Crystal record: La3Co2O7 (I4/mmm)

This crystal was modelled from La3Ni2O7 (I4/mmm) by replacing Ni by Co.

How was it computed?
r2SCAN: meta-GGA DFT (our DFT code), gave the structure
PBEsol: plane-wave DFT (our DFT code), relaxed for itself

Computing times, on virtual CPUs of a shared AMD EPYC server
Method | k-points | One run
r2SCAN (our DFT code) | 8×8×8 | 3.1 min on 1 CPU
r2SCAN (VASP) | 8×8×8 | not given
PBEsol (our DFT code) | 8×8×8 | 94 s on 1 CPU
r2SCAN-L (VASP) | 8×8×8 | not given
r2SCAN+rVV10 (our DFT code) | 8×8×8 | 2.5 min on 1 CPU
HSE06 (our DFT code) | 8×8×8 | 87 s on 16 CPUs
HSE06 (VASP) | 4×4×4 | not given
One run is the wall time to compute the 12-atom cell from scratch, at fixed geometry with those k-points, plus any analysis of its bands, orbitals and charges, which differs between methods.

A machine-learned potential finds that this structure, once disturbed, distorts and gains at least 30 meV per atom. r2SCAN tends to overstate a metal's moments. r2SCAN often misses the gap of magnetic compounds like this one. Bulk La3Co2O7 was computed with parallel spins. At its relaxed geometry under PBEsol, the lower of two antiparallel starts ends within 15 meV per magnetic atom, so the true order is left open. A review of the runs doubts the spin moment per atom from r2SCAN (our DFT code), as the run may have ended in a false, metastable or unconverged electronic or spin state.

Where are the atoms?
{"space_group": "I4/mmm (No. 139)", "abc_angstrom": [3.812, 3.812, 20.285], "angles": [90, 90, 90], "sites": [["O", "2b", 0, 0, 0.5], ["O", "4e", 0, 0, 0.2966], ["O", "8g", 0, 0.5, 0.0964], ["Co", "4e", 0, 0, 0.4029], ["La", "2a", 0, 0, 0], ["La", "4e", 0, 0, 0.1789]]}

What does the calculation predict?
Formation energy (eV/atom): r2SCAN gives −2.765, PBEsol gives −2.543
Spin moment per atom (μB): r2SCAN gives 0.22, PBEsol gives 0.21
Volume per atom (Å³): r2SCAN gives 12.28, PBEsol gives 11.93

It has no band gap in r2SCAN, and the states at the Fermi level are mainly Co d. With 10×10×10 k-points in place of 8×8×8, r2SCAN converged to another spin state. PBEsol+DMFT in the program w2dynamics has no result, as its Monte Carlo chains stayed in different states.

What is known of its stability?
At 0 K, the machine-learned potential MACE-MPA-0 finds it unstable, with imaginary vibration at the zone centre (down to 65i cm⁻¹).